Relaxed structures: SnSi5

Films of SnSi5 with (11-20) faces were cut to different thicknesses. Hydrogen caps every broken bond. The in-plane lattice was held at the bulk's, and all atoms relaxed.

The (11-20) surface of SnSi5 (P3m1), 4.0 Å film, hydrogen-capped, relaxed in PBE (Quantum ESPRESSO):
24
Lattice="9.8485 0 0 0 6.9304 0 0 0 17.7703" pbc="T T F"
H 5.447 2.496 6.417
H 5.431 6.623 6.649
H 1.803 4.027 6.68
H 8.823 5.215 6.678
H 2.038 0.484 6.754
H 8.553 1.836 6.757
Sn 4.943 3.415 7.796
Si 5.905 5.808 7.819
Si 2.344 3.399 7.935
Si 8.252 5.839 7.922
Si 9.039 1.14 7.999
Si 1.55 1.174 7.998
Si 8.252 2.374 9.848
Si 1.55 4.64 9.772
Si 9.039 4.605 9.772
Si 2.344 6.864 9.835
Si 5.905 2.343 9.951
Sn 4.943 6.88 9.974
H 2.038 3.949 11.016
H 8.553 5.301 11.013
H 1.803 0.561 11.09
H 8.823 1.75 11.092
H 5.431 3.158 11.121
H 5.447 5.961 11.354

The (11-20) surface of SnSi5 (P3m1), 6.0 Å film, hydrogen-capped, relaxed in PBE (Quantum ESPRESSO):
30
Lattice="9.8485 0 0 0 6.9304 0 0 0 19.77" pbc="T T F"
H 5.339 2.475 6.36
H 5.543 6.635 6.56
H 2.049 0.528 6.757
H 8.547 1.789 6.755
H 1.719 4.06 6.758
H 8.909 5.174 6.76
Sn 4.903 3.441 7.734
Si 5.941 5.797 7.743
Si 9.039 1.131 8.016
Si 1.551 1.179 8.019
Si 2.306 3.428 7.991
Si 8.285 5.808 7.974
Si 8.235 2.343 9.885
Si 5.877 2.367 9.885
Si 1.554 4.637 9.885
Si 9.02 4.608 9.885
Si 2.348 6.895 9.885
Sn 4.969 6.886 9.885
Si 9.039 1.131 11.754
Si 1.551 1.179 11.751
Si 2.306 3.428 11.779
Si 8.285 5.808 11.796
Sn 4.903 3.441 12.036
Si 5.941 5.797 12.027
H 2.049 0.528 13.013
H 8.547 1.789 13.015
H 1.719 4.06 13.012
H 8.909 5.174 13.01
H 5.543 6.635 13.21
H 5.339 2.475 13.41

The (11-20) surface of SnSi5 (P3m1), 8.0 Å film, hydrogen-capped, relaxed in PBE (Quantum ESPRESSO):
36
Lattice="9.8485 0 0 0 6.9304 0 0 0 21.7697" pbc="T T F"
H 5.278 2.484 6.283
H 5.598 6.639 6.507
H 2.074 0.521 6.799
H 8.531 1.791 6.792
H 1.689 4.062 6.79
H 8.938 5.166 6.792
Sn 4.898 3.448 7.677
Si 5.951 5.794 7.7
Si 9.045 1.124 8.04
Si 1.55 1.183 8.046
Si 2.302 3.435 8.014
Si 8.291 5.799 7.996
Si 5.895 2.352 9.807
Sn 4.945 6.898 9.823
Si 8.251 2.327 9.917
Si 1.557 4.632 9.924
Si 9.017 4.61 9.924
Si 2.326 6.909 9.927
Si 9.017 1.145 11.846
Si 1.557 1.166 11.845
Si 2.326 3.444 11.843
Sn 4.945 3.432 11.946
Si 8.251 5.793 11.853
Si 5.895 5.818 11.963
Si 1.55 4.649 13.724
Si 9.045 4.589 13.73
Si 8.291 2.334 13.774
Si 2.302 6.9 13.756
Si 5.951 2.329 14.07
Sn 4.898 6.913 14.093
H 1.689 0.597 14.98
H 8.938 1.701 14.978
H 2.074 3.986 14.97
H 8.531 5.256 14.978
H 5.598 3.174 15.263
H 5.278 5.949 15.486
